Magnetic moments of EuCo9Si2 (I41/amd)

The starting structure is Materials Project mp-1192337.

Method
VASP relaxed the atoms and the lattice in PBE+U, with PBE PAW potentials (Si, Co, Eu), a 520 eV cutoff, Gaussian smearing of 0.1 eV, U = 6 eV on Eu f and 5×5×5 k-points along the computed cell's own vectors. The spins are collinear and spin–orbit coupling is left out, so no moment has an orbital part. An atom's moment is the part within a sphere round it, so the atoms' moments needn't add up to the cell's. In a test, such moments on V to Ni lay typically 0.2 to 0.4 μB from measured ordered moments.

Computing times, on virtual CPUs of a shared server
Method | k-points | Work | Runs | Total CPU time
PBE+U (VASP) | 5×5×5 | 1 cell of 24 atoms, relaxed | 3 | 19 h
A total includes any relaxation, mostly from another method's geometry, and further runs for band edges, spin states, other properties or references, whose cells and meshes can differ.

The PBE+U formation energy is against the pure elements, each relaxed by the same method, and has no fitted corrections. In a test on known compounds, such values lay typically 0.05 eV per atom from measured enthalpies, and over 0.18 in one case of ten. It doesn't show whether the crystal is stable against other compounds.

Structure
The crystal is tetragonal, I41/amd (No. 141, origin choice 1), with a = 9.722 Å, c = 6.322 Å. These and the sites are of the conventional cell, and the computed one has 24 atoms.

Element | Site | Position | Spin moment in PBE+U (μB)
Si | 8c | 0, 1/4, 0.1250 | −0.06
Co | 4a | 0, 0, 0 | 1.14
Co | 32i | 0.2057, 0.1243, 0.1887 | 1.19
Eu | 4b | 0, 0, 1/2 | −6.67

Results
Property | Method and value
Net spin moment of the 24-atom cell | PBE+U gives 6.27 μB
Formation energy | PBE+U gives −0.193 eV/atom
Volume | PBE+U gives 12.45 Å³ per atom

In PBE+U the state given has antiparallel spins that don't cancel, and no gap or one of under 0.1 eV. Its spins started with sizes of 2.5 μB on Co and 7 μB on Eu. The crystal was relaxed from a start with the spin of Eu opposed to those of the 3d metals. No other order was tried, so the true one is left open. The relaxation kept the symmetry of the atoms and their starting spins. Any distortions of under 0.02 Å were then averaged out.